Crystal record: Zr3Co2PtAl3 (P-62m)

The starting structure is a calculated one from the Open Quantum Materials Database.

Method
We optimised the atoms and lattice with plane-wave r2SCAN in our DFT code, keeping the symmetry. We then ran the hybrid HSE06 (our DFT code) on the result. For comparison we relaxed it with PBEsol (our DFT code) and the machine-learned potential MACE-MPA-0.

Computing times, on virtual CPUs of a shared AMD EPYC server
Method | k-points | One run
r2SCAN (our DFT code) | 5×5×9 | 55 s on 1 CPU
r2SCAN (VASP) | 5×5×9 | not given
PBEsol (our DFT code) | 5×5×9 | 30 s on 1 CPU
r2SCAN (our DFT code, second run) | 5×5×9 | 38 s on 1 CPU
r2SCAN-L (VASP) | 5×5×9 | not given
HSE06 (our DFT code) | 5×5×9 | 2.1 min on 4 CPUs
HSE03 (our DFT code) | 5×5×9 | 2.1 min on 4 CPUs
MACE-MPA-0 | n/a | under 1 s on 1 CPU
PBEsol+DMFT (w2dynamics) | 10×6×6 | not given
One run is the wall time to compute the 9-atom cell from scratch, at fixed geometry with those k-points, plus any analysis of its bands, orbitals and charges, which differs between methods. DMFT's k-points and times are for primitive cells, which can have fewer atoms, and one run covers its bands and all the iterations of its loop.

The properties listed below are for a state with no moment on Co. HSE06 tends to make a metal's bands too wide and its moments too large, so a GGA is often nearer to measurement. The density of states is a broadened average over interpolated bands, and can be 20% or more from the value at the Fermi level itself.

Structure
Hexagonal, P-62m (No. 189), with a = 6.951 Å, c = 3.519 Å
Al 3g (0, 0.7377, 1/2)
Co 2d (1/3, 2/3, 1/2)
Zr 3f (0, 0.4140, 0)
Pt 1a (0, 0, 0)

Properties
Property | r2SCAN | HSE06 | PBEsol | MACE-MPA-0
Formation energy (eV/atom) | −0.709 | n/a | −0.730 | −0.696
Volume per atom (Å³) | 16.36 | n/a | 16.08 | 16.53
Bulk modulus (GPa) | n/a | n/a | 159 | 143
Density of states at E_F (states/eV per atom) | 0.54 | 0.41 | 0.58 | n/a
Shear modulus (GPa) | n/a | n/a | 64 | 49
Debye temperature from elasticity (K) | n/a | n/a | 383 | 336
Highest phonon at Γ (cm⁻¹) | n/a | n/a | 369 | 320

It has no band gap in r2SCAN, and the states at the Fermi level are mainly Co d and Zr d. It has none in HSE06 or HSE03 either. The force field EAM has no result, as it relaxes the parent to another structure. Dynamical mean-field theory (PBEsol+DMFT in w2dynamics; U = 7.3 eV and J = 0.88 eV on Co d) describes the paramagnet at 600 K. Such results depend on U and J. The paramagnet is a Fermi liquid. It has a mass enhancement of 1.2 and no large unscreened d moment.

Stability
At 0 K, PBEsol finds no imaginary vibration at the zone centre, though MACE-MPA-0 finds it unstable, with imaginary vibration in a supercell of 72 atoms (down to 38i cm⁻¹).